Computed properties of SrPbTi2O6 (Pmm2)

This crystal was built from SrPbZr2O6 (Pmm2; itself made from PbTiO3 by substitution) by replacing Zr by Ti.

Method
We optimised the atoms and lattice with plane-wave PBE in VASP, keeping the symmetry. We then ran local-orbital PBEsol+U (SIESTA; U = 3 eV on Ti 3d) and rSCAN (VASP) on the result. For comparison we relaxed it with the machine-learned potential MACE-MPA-0.

Computing times, on virtual CPUs of a shared server
Method | k-points | One run
PBE (VASP) | 6×3×6 | not given
PBEsol+U (SIESTA) | 6×3×6 | 1.8 min on 4 CPUs
rSCAN (VASP) | 6×3×6 | not given
MACE-MPA-0 | n/a | under 1 s on 1 CPU
One run is the wall time to compute the 10-atom cell from scratch, at fixed geometry with those k-points, plus any analysis of its bands, orbitals and charges, which differs between methods.

Spin-orbit coupling is left out of the properties listed below, though the crystal holds Pb.

Structure
The crystal is orthorhombic (Pmm2). Its primitive cell in POSCAR format:
SrPbTi2O6
1.0
0 0 3.8214
7.6788 0 0
0 4.7211 0
O Sr Ti Pb
6 1 2 1
Direct
0.5 0 0.5106
0 0.2502 0.5097
0.5 0.227 0.0323
0.5 0.5 0.5105
0 0.7498 0.5097
0.5 0.773 0.0323
0 0 0.8766
0.5 0.2437 0.4039
0.5 0.7563 0.4039
0 0.5 0.8303

Sr has 8 O at 2.58 to 2.69 Å; Ti has 5 O at 1.76 to 2.03 Å; Pb has 4 O at 2.44 Å.

Properties
Property | Method and value
Band gap (eV) | PBE gives 2.21, PBEsol+U gives 2.65, rSCAN gives 2.58
Formation energy (eV/atom) | PBE gives −2.749, MACE-MPA-0 gives −2.886
Volume per atom (Å³) | PBE gives 13.85, MACE-MPA-0 gives 14.06
Bulk modulus (GPa) | MACE-MPA-0 gives 56

In PBE the gap is indirect; the valence edge is mainly O p; the conduction edge is mainly Ti d.

Stability
At 0 K, MACE-MPA-0 finds no imaginary vibration in a supercell of 40 atoms.